Relaxed structures: SrAg2GaSn

In SrAg2GaSn, every Ag atom was replaced by Cu, Zn or Au. Each began in the structure of SrAg2GaSn, and the atoms and the lattice relaxed within its symmetry.

SrAg2GaSn (Imm2), relaxed in PBEsol (our DFT code):
{"group": "Imm2", "cell": {"a": 4.334, "b": 4.479, "c": 11.704}, "sites": [["Ag", "2a", 0, 0, 0.6082], ["Ag", "2b", 0, 0.5, 0.267], ["Ga", "2a", 0, 0, 0.3919], ["Sn", "2b", 0, 0.5, 0.7479], ["Sr", "2a", 0, 0, 0.0001]]}

SrAg2GaSn (Imm2), relaxed in r2SCAN-L (VASP):
{"group": "Imm2", "cell": {"a": 4.4, "b": 4.606, "c": 11.775}, "sites": [["Ag", "2a", 0, 0, 0.6086], ["Ag", "2b", 0, 0.5, 0.2693], ["Ga", "2a", 0, 0, 0.3901], ["Sn", "2b", 0, 0.5, 0.748], ["Sr", "2a", 0, 0, 0.9992]]}

SrAg2GaSn (Imm2), relaxed in HSE06 (our DFT code):
{"group": "Imm2", "cell": {"a": 4.421, "b": 4.609, "c": 11.74}, "sites": [["Ag", "2a", 0, 0, 0.6089], ["Ag", "2b", 0, 0.5, 0.2695], ["Ga", "2a", 0, 0, 0.3893], ["Sn", "2b", 0, 0.5, 0.7481], ["Sr", "2a", 0, 0, 0.9993]]}

SrAg2GaSn (Imm2), relaxed in optB88-vdW (CP2K):
{"group": "Imm2", "cell": {"a": 4.45, "b": 4.655, "c": 11.895}, "sites": [["Ag", "2a", 0, 0, 0.6073], ["Ag", "2b", 0, 0.5, 0.2701], ["Ga", "2a", 0, 0, 0.3904], ["Sn", "2b", 0, 0.5, 0.7469], ["Sr", "2a", 0, 0, 0.0004]]}

SrCu2GaSn (Imm2), relaxed in r2SCAN (our DFT code):
{"group": "Imm2", "cell": {"a": 4.3, "b": 4.31, "c": 11.012}, "sites": [["Cu", "2a", 0, 0, 0.6165], ["Cu", "2b", 0, 0.5, 0.2587], ["Ga", "2a", 0, 0, 0.3939], ["Sn", "2b", 0, 0.5, 0.744], ["Sr", "2a", 0, 0, 0.002]]}

SrCu2GaSn (Imm2), relaxed in HSE06 (our DFT code):
{"group": "Imm2", "cell": {"a": 4.342, "b": 4.373, "c": 11.051}, "sites": [["Cu", "2a", 0, 0, 0.6164], ["Cu", "2b", 0, 0.5, 0.2617], ["Ga", "2a", 0, 0, 0.3924], ["Sn", "2b", 0, 0.5, 0.7436], ["Sr", "2a", 0, 0, 0.001]]}

SrCu2GaSn (Imm2), relaxed in optB88-vdW (CP2K):
{"group": "Imm2", "cell": {"a": 4.376, "b": 4.394, "c": 11.171}, "sites": [["Cu", "2a", 0, 0, 0.6154], ["Cu", "2b", 0, 0.5, 0.2593], ["Ga", "2a", 0, 0, 0.3954], ["Sn", "2b", 0, 0.5, 0.7434], ["Sr", "2a", 0, 0, 0.0016]]}

SrZn2GaSn (Imm2), relaxed in r2SCAN (our DFT code):
{"group": "Imm2", "cell": {"a": 4.358, "b": 4.437, "c": 11.369}, "sites": [["Ga", "2a", 0, 0, 0.396], ["Sn", "2b", 0, 0.5, 0.7498], ["Sr", "2a", 0, 0, 0.0019], ["Zn", "2a", 0, 0, 0.6144], ["Zn", "2b", 0, 0.5, 0.253]]}

SrZn2GaSn (Imm2), relaxed in HSE06 (our DFT code):
{"group": "Imm2", "cell": {"a": 4.39, "b": 4.456, "c": 11.494}, "sites": [["Ga", "2a", 0, 0, 0.3956], ["Sn", "2b", 0, 0.5, 0.7505], ["Sr", "2a", 0, 0, 0.0028], ["Zn", "2a", 0, 0, 0.6136], ["Zn", "2b", 0, 0.5, 0.2525]]}

SrZn2GaSn (Imm2), relaxed in optB88-vdW (CP2K):
{"group": "Imm2", "cell": {"a": 4.443, "b": 4.57, "c": 11.522}, "sites": [["Ga", "2a", 0, 0, 0.3963], ["Sn", "2b", 0, 0.5, 0.7493], ["Sr", "2a", 0, 0, 0.0021], ["Zn", "2a", 0, 0, 0.6145], ["Zn", "2b", 0, 0.5, 0.2529]]}

SrAu2GaSn (Imm2), relaxed in r2SCAN-L (VASP):
{"group": "Imm2", "cell": {"a": 4.397, "b": 4.549, "c": 11.829}, "sites": [["Au", "2a", 0, 0, 0.6018], ["Au", "2b", 0, 0.5, 0.2799], ["Ga", "2a", 0, 0, 0.3883], ["Sn", "2b", 0, 0.5, 0.7438], ["Sr", "2a", 0, 0, 0.0013]]}

SrAu2GaSn (Imm2), relaxed in HSE06 (our DFT code):
{"group": "Imm2", "cell": {"a": 4.392, "b": 4.504, "c": 11.774}, "sites": [["Au", "2a", 0, 0, 0.6035], ["Au", "2b", 0, 0.5, 0.276], ["Ga", "2a", 0, 0, 0.3895], ["Sn", "2b", 0, 0.5, 0.7446], ["Sr", "2a", 0, 0, 0.0015]]}

SrAu2GaSn (Imm2), relaxed in optB88-vdW (CP2K):
{"group": "Imm2", "cell": {"a": 4.436, "b": 4.57, "c": 11.94}, "sites": [["Au", "2a", 0, 0, 0.6013], ["Au", "2b", 0, 0.5, 0.2791], ["Ga", "2a", 0, 0, 0.3893], ["Sn", "2b", 0, 0.5, 0.7431], ["Sr", "2a", 0, 0, 0.0023]]}

SrCu2GaSn (Imm2), held on the lattice of SrAg2GaSn, relaxed in PBEsol (our DFT code):
{"group": "Imm2", "cell": {"a": 4.333, "b": 4.48, "c": 11.704}, "sites": [["Cu", "2a", 0, 0, 0.6174], ["Cu", "2b", 0, 0.5, 0.2622], ["Ga", "2a", 0, 0, 0.393], ["Sn", "2b", 0, 0.5, 0.7412], ["Sr", "2a", 0, 0, 0.0013]]}

SrCu2GaSn (Imm2), held on the lattice of SrAg2GaSn, relaxed in r2SCAN (our DFT code):
{"group": "Imm2", "cell": {"a": 4.4, "b": 4.582, "c": 11.662}, "sites": [["Cu", "2a", 0, 0, 0.6191], ["Cu", "2b", 0, 0.5, 0.2673], ["Ga", "2a", 0, 0, 0.3903], ["Sn", "2b", 0, 0.5, 0.7398], ["Sr", "2a", 0, 0, 0.9986]]}

SrCu2GaSn (Imm2), held on the lattice of SrAg2GaSn, relaxed in HSE06 (our DFT code):
{"group": "Imm2", "cell": {"a": 4.418, "b": 4.608, "c": 11.748}, "sites": [["Cu", "2a", 0, 0, 0.6152], ["Cu", "2b", 0, 0.5, 0.2721], ["Ga", "2a", 0, 0, 0.3888], ["Sn", "2b", 0, 0.5, 0.7409], ["Sr", "2a", 0, 0, 0.998]]}

SrCu2GaSn (Imm2), held on the lattice of SrAg2GaSn, relaxed in optB88-vdW (CP2K):
{"group": "Imm2", "cell": {"a": 4.451, "b": 4.655, "c": 11.896}, "sites": [["Cu", "2a", 0, 0, 0.6145], ["Cu", "2b", 0, 0.5, 0.2718], ["Ga", "2a", 0, 0, 0.3925], ["Sn", "2b", 0, 0.5, 0.7383], ["Sr", "2a", 0, 0, 0.998]]}
